Computed properties of SrTcO3 (C2/m)

The starting structure is a calculated one from the Alexandria database (agm003129231).

Method
Structure relaxed by HSE06 in our DFT code. Relaxed separately: r2SCAN (our DFT code) and the machine-learned potential MACE-MPA-0.

Computing times, on virtual CPUs of a shared Intel Xeon server
Method | k-points | One run
HSE06 (our DFT code) | 5×5×6 | 95 s on 4 CPUs
HSE06 (VASP) | 3×3×4 | not given
r2SCAN (our DFT code) | 5×5×6 | 79 s on 1 CPU
r2SCAN+D3(BJ)-ATM (our DFT code) | 5×5×6 | 49 s on 1 CPU
HISS (our DFT code) | 3×3×3 | 78 s on 1 CPU
MACE-MPA-0 | n/a | under 1 s on 1 CPU
PBEsol+DMFT (w2dynamics) | 8×6×6 | not given
One run is the wall time to compute the 10-atom cell from scratch, at fixed geometry with those k-points, plus any analysis of its bands, orbitals and charges, which differs between methods. Semilocal runs correct the energies, forces and stresses of HSE06 (VASP) for a coarse k-mesh, and a single run's time leaves them out. DMFT's k-points and times are for primitive cells, which can have fewer atoms, and one run covers its bands and all the iterations of its loop.

Structure
Monoclinic, C2/m (No. 12), with a = 12.599 Å, b = 5.786 Å, c = 4.240 Å, β = 104.3°
O 4g (0, 0.289, 0), 8j (0.3451, 0.236, 0.318)
Sr 4i (0.1586, 0, 0.196)
Tc 4i (0.4350, 0, 0.276)

Sr has 8 O at 2.57 to 2.66 Å.

Properties
Property | Method and value
Band gap (eV) | HSE06 gives 1.63, r2SCAN gives 0.61
Formation energy (eV/atom) | HSE06 gives −2.095, r2SCAN gives −2.294, MACE-MPA-0 gives −2.227
Volume per atom (Å³) | HSE06 gives 14.98, r2SCAN gives 15.03, MACE-MPA-0 gives 15.78
Bulk modulus (GPa) | MACE-MPA-0 gives 74
Harmonic-mean electron mass (m_e) | r2SCAN gives 1.673
Shear modulus (GPa) | MACE-MPA-0 gives 35

In HSE06 the gap is direct; the valence edge is mainly Tc d and O p; the conduction edge is mainly Tc d and O p. The hybrid HISS in our DFT code disagrees on the band gap, giving 2.19 eV. PBEsol in our DFT code disagrees on the bulk modulus, giving 95 GPa. Dynamical mean-field theory (PBEsol+DMFT in w2dynamics; U = 4.2 eV and J = 0.58 eV on Tc d; a static U of 8 eV on O p) describes the paramagnet at 600 K. Such results depend on U and J, and a gap is typically 0.6 eV off. The paramagnet is an insulator, whose states are 54% Tc d just below the gap and 61% just above. It has a gap of about 0.7 eV and no large unscreened d moment.

Stability
At 0 K, PBEsol in our DFT code finds no imaginary vibration at the zone centre.